Relaxed structures from a DFT study of interstitial F in BeO (P63mc)

They can include metastable forms, forms that only their symmetry keeps from distorting, and reference structures, such as a clean host or a free molecule. Many lattices were held, and may come from another functional.

A supercell with the defect (36 Be, 1 F and 36 O atoms, charge -1), relaxed in r2SCAN:
73
Lattice="8.0785 0 0 4.0393 6.9962 0 0 0 8.7474" pbc="T T T"
Be 2.685 1.548 0.021
Be 5.396 1.548 0.021
Be 4.041 3.895 0.021
O 8.08 1.724 1.507
O 5.536 6.132 1.507
O 10.625 6.131 1.507
O 6.737 3.887 1.647
O 9.424 3.887 1.647
O 8.08 6.214 1.647
O 2.692 1.551 1.664
O 5.39 1.551 1.664
O 4.041 3.888 1.664
Be 1.298 0.751 2.173
Be 4.038 0.777 2.196
Be 6.778 0.752 2.173
Be 2.691 3.111 2.196
Be 5.385 3.111 2.196
Be 8.077 3.137 2.158
Be 6.753 5.429 2.158
Be 9.401 5.429 2.158
Be 4.037 5.497 2.173
F 0 0 2.682
O 8.077 3.109 3.832
O 6.729 5.443 3.832
O 9.424 5.443 3.832
O 4.038 0.785 3.851
O 2.697 3.107 3.851
O 5.378 3.107 3.851
O 1.436 0.831 3.978
O 6.639 0.832 3.978
O 4.038 5.337 3.978
Be 2.724 1.57 4.418
Be 5.357 1.57 4.418
Be 8.08 1.554 4.405
Be 4.041 3.851 4.418
Be 6.726 3.881 4.357
Be 9.434 3.881 4.357
Be 5.388 6.217 4.405
Be 8.08 6.225 4.357
Be 10.772 6.217 4.405
O 6.727 3.881 6.008
O 9.433 3.881 6.008
O 8.08 6.225 6.008
O 2.717 1.566 6.073
O 5.365 1.566 6.073
O 8.08 1.562 6.05
O 4.041 3.859 6.073
O 5.395 6.213 6.05
O 10.766 6.213 6.05
Be 8.077 3.124 6.541
Be 6.742 5.436 6.541
Be 9.412 5.436 6.541
Be 1.355 0.784 6.557
Be 4.038 0.781 6.589
Be 6.72 0.784 6.557
Be 2.693 3.109 6.589
Be 5.382 3.109 6.589
Be 4.038 5.431 6.557
O 1.352 0.783 8.192
O 4.038 0.774 8.234
O 6.724 0.782 8.192
O 2.687 3.113 8.234
O 5.388 3.113 8.234
O 8.077 3.143 8.16
O 4.038 5.435 8.192
O 6.758 5.427 8.16
O 9.396 5.427 8.16
Be 8.08 1.59 8.694
Be 6.741 3.89 8.743
Be 9.419 3.89 8.743
Be 5.419 6.199 8.694
Be 8.08 6.209 8.743
Be 10.741 6.198 8.694

A supercell with the defect (96 Be, 1 F and 96 O atoms, charge -1), relaxed in r2SCAN:
193
Lattice="10.7714 0 0 5.3857 9.3283 0 0 0 13.1211" pbc="T T T"
Be 2.682 1.548 0.008
Be 8.089 1.548 0.008
Be 5.385 1.552 0.008
Be 4.037 3.887 0.008
Be 6.734 3.887 0.008
Be 5.385 6.231 0.008
O 10.771 1.743 1.507
O 6.895 8.456 1.507
O 14.647 8.456 1.507
O 9.412 3.915 1.647
O 12.13 3.915 1.647
O 8.097 6.193 1.647
O 10.771 6.218 1.65
O 13.446 6.193 1.647
O 9.456 8.547 1.647
O 12.087 8.547 1.647
O 2.691 1.553 1.658
O 5.385 1.557 1.655
O 8.08 1.553 1.658
O 4.042 3.885 1.655
O 6.729 3.885 1.655
O 5.385 6.22 1.658
Be 1.302 0.752 2.176
Be 4.034 0.775 2.191
Be 6.738 0.775 2.19
Be 9.47 0.752 2.176
Be 2.689 3.106 2.191
Be 5.386 3.11 2.19
Be 8.083 3.106 2.191
Be 10.772 3.154 2.158
Be 4.041 5.447 2.19
Be 6.731 5.447 2.191
Be 9.425 5.441 2.187
Be 12.119 5.441 2.187
Be 5.386 7.825 2.176
Be 8.117 7.751 2.158
Be 10.772 7.774 2.187
Be 13.426 7.752 2.158
F 0 0 2.667
O 4.056 0.78 3.848
O 6.716 0.78 3.848
O 2.704 3.123 3.848
O 5.386 3.11 3.847
O 8.068 3.123 3.848
O 10.772 3.113 3.837
O 4.034 5.426 3.848
O 6.738 5.426 3.848
O 9.427 5.443 3.845
O 12.116 5.443 3.845
O 8.082 7.772 3.837
O 10.772 7.772 3.845
O 13.461 7.772 3.837
O 1.441 0.832 3.977
O 9.331 0.832 3.977
O 5.386 7.664 3.977
Be 2.729 1.576 4.417
Be 5.386 1.552 4.376
Be 8.042 1.576 4.417
Be 10.771 1.556 4.408
Be 4.037 3.888 4.376
Be 6.734 3.888 4.376
Be 9.424 3.882 4.371
Be 12.118 3.882 4.371
Be 5.385 6.176 4.417
Be 8.074 6.22 4.371
Be 10.771 6.219 4.371
Be 13.468 6.22 4.371
Be 6.734 8.549 4.408
Be 14.808 8.549 4.408
Be 9.421 8.553 4.371
Be 12.121 8.553 4.371
O 5.385 1.556 6.037
O 4.04 3.886 6.037
O 6.73 3.886 6.037
O 9.423 3.886 6.032
O 12.119 3.886 6.032
O 8.077 6.217 6.032
O 10.771 6.218 6.027
O 13.465 6.217 6.032
O 9.425 8.552 6.032
O 12.117 8.552 6.032
O 2.72 1.57 6.073
O 8.051 1.57 6.073
O 10.771 1.563 6.064
O 5.385 6.187 6.073
O 6.739 8.546 6.064
O 14.803 8.546 6.064
Be 1.356 0.783 6.564
Be 4.047 0.78 6.574
Be 6.725 0.78 6.574
Be 9.415 0.783 6.564
Be 2.699 3.115 6.574
Be 5.386 3.11 6.567
Be 8.073 3.115 6.574
Be 10.772 3.113 6.568
Be 4.038 5.434 6.574
Be 6.734 5.434 6.574
Be 9.425 5.441 6.555
Be 12.119 5.441 6.555
Be 5.386 7.762 6.564
Be 8.081 7.772 6.568
Be 10.772 7.774 6.555
Be 13.462 7.772 6.568
O 1.351 0.78 8.221
O 4.045 0.776 8.224
O 6.726 0.776 8.224
O 9.421 0.78 8.221
O 2.695 3.115 8.224
O 5.386 3.11 8.223
O 8.077 3.115 8.224
O 10.772 3.116 8.218
O 4.036 5.437 8.224
O 6.736 5.437 8.224
O 9.427 5.443 8.208
O 12.116 5.443 8.208
O 5.386 7.769 8.221
O 8.085 7.77 8.218
O 10.772 7.772 8.208
O 13.459 7.77 8.218
Be 2.695 1.556 8.749
Be 8.076 1.556 8.749
Be 10.771 1.555 8.743
Be 9.423 3.89 8.746
Be 12.12 3.89 8.746
Be 5.385 6.216 8.749
Be 8.08 6.215 8.746
Be 10.771 6.219 8.741
Be 13.462 6.215 8.746
Be 6.733 8.55 8.743
Be 9.429 8.551 8.746
Be 12.113 8.551 8.746
Be 14.81 8.55 8.743
Be 5.385 1.555 8.758
Be 4.039 3.886 8.758
Be 6.732 3.886 8.758
O 2.698 1.557 10.396
O 5.385 1.557 10.407
O 8.073 1.557 10.396
O 10.771 1.559 10.387
O 4.041 3.885 10.407
O 6.73 3.885 10.407
O 9.419 3.891 10.388
O 12.124 3.891 10.388
O 5.385 6.212 10.396
O 8.079 6.211 10.388
O 10.771 6.218 10.391
O 13.463 6.211 10.388
O 6.736 8.548 10.387
O 14.807 8.548 10.387
O 9.432 8.554 10.388
O 12.11 8.554 10.388
Be 1.349 0.779 10.923
Be 4.039 0.778 10.938
Be 6.733 0.778 10.938
Be 9.423 0.779 10.923
Be 2.693 3.109 10.938
Be 5.386 3.11 10.945
Be 8.079 3.109 10.938
Be 10.772 3.123 10.912
Be 4.04 5.442 10.938
Be 6.732 5.442 10.938
Be 9.425 5.442 10.93
Be 12.118 5.442 10.93
Be 5.386 7.771 10.923
Be 8.09 7.767 10.912
Be 10.772 7.774 10.93
Be 13.453 7.767 10.912
O 10.772 3.15 12.53
O 8.114 7.754 12.53
O 13.43 7.754 12.53
O 1.352 0.781 12.553
O 4.04 0.776 12.586
O 6.732 0.776 12.586
O 9.42 0.781 12.553
O 2.692 3.11 12.586
O 5.386 3.11 12.591
O 8.08 3.11 12.586
O 4.038 5.442 12.586
O 6.733 5.442 12.586
O 9.427 5.443 12.575
O 12.116 5.443 12.575
O 5.386 7.767 12.553
O 10.772 7.771 12.575
Be 10.771 1.596 13.068
Be 9.427 3.893 13.115
Be 12.115 3.893 13.115
Be 8.085 6.218 13.115
Be 10.771 6.219 13.118
Be 13.457 6.218 13.115
Be 6.768 8.53 13.069
Be 9.429 8.545 13.115
Be 12.113 8.545 13.115
Be 14.775 8.53 13.069

A supercell with the defect (36 Be, 1 F and 36 O atoms, charge -1), relaxed in HSE06 with r2SCAN's correction to the forces for the k-mesh:
73
Lattice="8.0527 0 0 4.0263 6.9738 0 0 0 8.7199" pbc="T T T"
Be 2.677 1.543 0.021
Be 5.378 1.543 0.021
Be 4.028 3.883 0.021
O 8.054 1.715 1.504
O 5.515 6.114 1.504
O 10.594 6.114 1.504
O 6.715 3.874 1.643
O 9.394 3.874 1.643
O 8.054 6.194 1.643
O 2.684 1.547 1.659
O 5.372 1.547 1.659
O 4.028 3.875 1.659
Be 1.293 0.748 2.167
Be 6.758 0.748 2.167
Be 4.025 0.776 2.188
Be 2.683 3.1 2.188
Be 5.367 3.101 2.188
Be 8.051 3.127 2.153
Be 6.732 5.412 2.153
Be 9.371 5.412 2.153
Be 4.025 5.481 2.167
F 0 0 2.679
O 4.025 0.783 3.839
O 2.689 3.097 3.839
O 5.361 3.097 3.839
O 8.051 3.099 3.82
O 6.708 5.426 3.82
O 9.394 5.426 3.82
O 1.432 0.829 3.964
O 6.617 0.829 3.964
O 4.025 5.319 3.964
Be 6.705 3.869 4.344
Be 9.403 3.869 4.344
Be 8.054 6.205 4.344
Be 8.054 1.549 4.39
Be 2.717 1.567 4.405
Be 5.338 1.567 4.405
Be 4.028 3.836 4.405
Be 5.37 6.197 4.39
Be 10.738 6.197 4.39
O 8.054 1.557 6.03
O 6.706 3.869 5.989
O 9.403 3.869 5.989
O 5.378 6.193 6.03
O 8.054 6.204 5.99
O 10.731 6.193 6.03
O 2.709 1.561 6.053
O 5.347 1.561 6.053
O 4.028 3.847 6.053
Be 1.351 0.782 6.535
Be 6.699 0.782 6.535
Be 8.051 3.114 6.52
Be 4.025 5.413 6.535
Be 6.721 5.418 6.52
Be 9.382 5.418 6.52
Be 4.025 0.777 6.569
Be 2.684 3.1 6.569
Be 5.366 3.1 6.569
O 8.051 3.132 8.136
O 6.736 5.41 8.136
O 9.366 5.41 8.136
O 1.347 0.78 8.166
O 4.025 0.771 8.208
O 6.702 0.78 8.165
O 2.678 3.103 8.208
O 5.371 3.103 8.208
O 4.025 5.418 8.166
Be 8.054 1.585 8.665
Be 6.719 3.877 8.717
Be 9.389 3.877 8.717
Be 5.401 6.179 8.665
Be 8.054 6.189 8.717
Be 10.707 6.179 8.665

A supercell with the defect (36 Be, 1 F and 36 O atoms, charge -1), relaxed in PBEsol with r2SCAN's correction to the forces for the k-mesh:
73
Lattice="8.0834 0 0 4.0417 7.0004 0 0 0 8.7516" pbc="T T T"
Be 2.687 1.549 0.021
Be 5.399 1.549 0.021
Be 4.043 3.898 0.021
O 8.085 1.719 1.51
O 5.534 6.139 1.51
O 10.637 6.138 1.51
O 6.74 3.889 1.649
O 9.43 3.889 1.649
O 8.085 6.218 1.649
O 2.695 1.553 1.664
O 5.392 1.553 1.664
O 4.044 3.889 1.664
Be 1.3 0.752 2.175
Be 4.04 0.779 2.196
Be 6.78 0.753 2.175
Be 2.693 3.112 2.196
Be 5.387 3.112 2.196
Be 8.082 3.139 2.163
Be 6.757 5.433 2.163
Be 9.406 5.433 2.163
Be 4.04 5.498 2.176
F 0 0 2.699
O 8.082 3.111 3.833
O 6.733 5.447 3.833
O 9.43 5.447 3.833
O 4.04 0.786 3.853
O 2.699 3.109 3.853
O 5.381 3.109 3.853
O 1.441 0.834 3.978
O 6.639 0.834 3.978
O 4.04 5.336 3.978
Be 2.731 1.574 4.423
Be 5.355 1.574 4.424
Be 8.085 1.553 4.402
Be 4.043 3.847 4.423
Be 6.73 3.883 4.36
Be 9.439 3.883 4.36
Be 5.39 6.221 4.403
Be 8.085 6.229 4.36
Be 10.78 6.222 4.403
O 6.731 3.883 6.011
O 9.439 3.883 6.011
O 8.085 6.229 6.011
O 2.72 1.567 6.075
O 5.367 1.567 6.075
O 8.085 1.562 6.051
O 4.044 3.86 6.075
O 5.399 6.216 6.051
O 10.772 6.216 6.051
Be 8.082 3.126 6.542
Be 6.746 5.439 6.543
Be 9.418 5.439 6.543
Be 1.356 0.785 6.556
Be 4.04 0.779 6.595
Be 6.725 0.785 6.556
Be 2.693 3.112 6.594
Be 5.387 3.112 6.595
Be 4.04 5.434 6.556
O 1.352 0.783 8.194
O 4.04 0.774 8.238
O 6.728 0.783 8.194
O 2.688 3.115 8.238
O 5.392 3.115 8.238
O 8.082 3.144 8.165
O 4.04 5.439 8.194
O 6.762 5.43 8.165
O 9.402 5.43 8.165
Be 8.085 1.589 8.695
Be 6.746 3.892 8.749
Be 9.424 3.892 8.749
Be 5.421 6.204 8.695
Be 8.085 6.212 8.749
Be 10.749 6.203 8.695
